Relaxed structures: Ti2HfCN2

In Ti2HfCN2, every Ti atom was replaced by V, Cr or Zr. Each began in the structure of Ti2HfCN2, and the atoms and the lattice relaxed within its symmetry.

V2HfCN2 (P3m1), relaxed in PBE (VASP):
{"group": "P3m1", "cell": {"a": 3.063, "c": 7.328}, "sites": [["C", "1b", "1/3", "2/3", 0.1463], ["Hf", "1c", "2/3", "1/3", 0.3329], ["N", "1a", 0, 0, 0.5171], ["N", "1c", "2/3", "1/3", 0.8277], ["V", "1a", 0, 0, 0.9901], ["V", "1b", "1/3", "2/3", 0.6859]]}

Cr2HfCN2 (P3m1), spin-polarized, unstable to distortion according to a learned potential, relaxed in PBE (VASP):
{"group": "P3m1", "cell": {"a": 3.088, "c": 7.282}, "sites": [["C", "1b", "1/3", "2/3", 0.1438], ["Cr", "1a", 0, 0, 0.0036], ["Cr", "1b", "1/3", "2/3", 0.6828], ["Hf", "1c", "2/3", "1/3", 0.3329], ["N", "1a", 0, 0, 0.515], ["N", "1c", "2/3", "1/3", 0.8219]]}

Zr2HfCN2 (P3m1), held on the lattice of Ti2HfCN2, relaxed in PBE (VASP):
{"group": "P3m1", "cell": {"a": 3.113, "c": 7.558}, "sites": [["C", "1b", "1/3", "2/3", 0.1702], ["Hf", "1c", "2/3", "1/3", 0.3333], ["N", "1a", 0, 0, 0.4998], ["N", "1c", "2/3", "1/3", 0.8296], ["Zr", "1a", 0, 0, 0.0004], ["Zr", "1b", "1/3", "2/3", 0.6667]]}
